PtCu2Al3 (Fmm2)

PtCu2Al3 was built from RuCu2Al3 (Fmm2; itself made from Al2Cu by substitution) by replacing Ru by Pt.

Structure relaxed by r2SCAN in the program VASP. Relaxed separately: the machine-learned potential MACE-MPA-0.

Computing times, on virtual CPUs of a shared server
Method | k-points | One run
r2SCAN (VASP) | 10×10×10 | not given
r2SCAN (GPAW) | 10×10×10 | 6.8 min on 8 CPUs
revTPSS (VASP) | 10×10×10 | not given
MACE-MPA-0 | n/a | under 1 s on 1 CPU
One run is the wall time to compute the 6-atom cell from scratch, at fixed geometry with those k-points, plus any analysis of its bands, orbitals and charges, which differs between methods.

A machine-learned potential finds that this structure, once disturbed, distorts and gains at least 105 meV per atom. The density of states is a broadened average over interpolated bands, and can be 20% or more from the value at the Fermi level itself.

data_PtCu2Al3
_symmetry_space_group_name_H-M 'Fmm2'
_symmetry_Int_Tables_number 42
_cell_length_a 4.653
_cell_length_b 8.342
_cell_length_c 8.686
_cell_angle_alpha 90
_cell_angle_beta 90
_cell_angle_gamma 90
loop_
_atom_site_label
_atom_site_fract_x
_atom_site_fract_y
_atom_site_fract_z
Al1 0 0.1659 0.0183
Al2 0 0 0.3235
Cu1 0.25 0.25 0.2658
Pt1 0 0 0.6081

Method | Formation energy (eV/atom) | Volume per atom (Å³) | Density of states at E_F (states/eV per atom)
r2SCAN | −0.342 | 14.05 | 0.32
MACE-MPA-0 | −0.329 | 14.37 | n/a

It has no band gap in r2SCAN.

At 0 K, MACE-MPA-0 finds almost no stiffness against one strain.